Computed properties of Au2In3Sb2 (Fmm2)

This crystal was derived from Au2In3Bi2 (Fmm2; itself made from In by substitution) by replacing Bi by Sb.

Structure relaxed by PBEsol in the program VASP.

Computing times, on virtual CPUs of a shared Intel Xeon server
Method | k-points | One run
PBEsol (VASP) | 11×11×11 | 1.9 min on 6 CPUs
r2SCAN (VASP) | 11×11×11 | 3.8 min on 8 CPUs
v2-sregTM (VASP) | 11×11×11 | 2.2 min on 8 CPUs
One run is the wall time to compute the 7-atom cell from scratch, at fixed geometry with those k-points, plus any analysis of its bands, orbitals and charges, which differs between methods.

A machine-learned potential finds that this structure, once disturbed, distorts and gains at least 92 meV per atom. The density of states is a broadened average over interpolated bands, and can be 20% or more from the value at the Fermi level itself. The k-mesh alone can make changes of about 3% in the density of states, so its trend here is hardly resolved.

The crystal is orthorhombic (Fmm2). Its primitive cell in extended XYZ format, in Å:
7
Lattice="2.2292 2.4719 0 -2.2292 2.4719 0 2.2292 0 14.5067" pbc="T T T"
In 2.229 2.472 12.708
In 2.229 2.472 7.987
In 2.229 2.472 4.388
Au 0 2.472 14.504
Au 0 2.472 6.2
Sb 0 2.472 10.35
Sb 0 2.472 1.89

Method | Formation energy (eV/atom) | Volume per atom (Å³) | Density of states at E_F (states/eV per atom)
PBEsol | −0.002 | 22.84 | 0.43

It has no band gap in PBEsol.

The machine-learned potential SevenNet-0 relaxes the crystal into a higher symmetry, or very nearly so.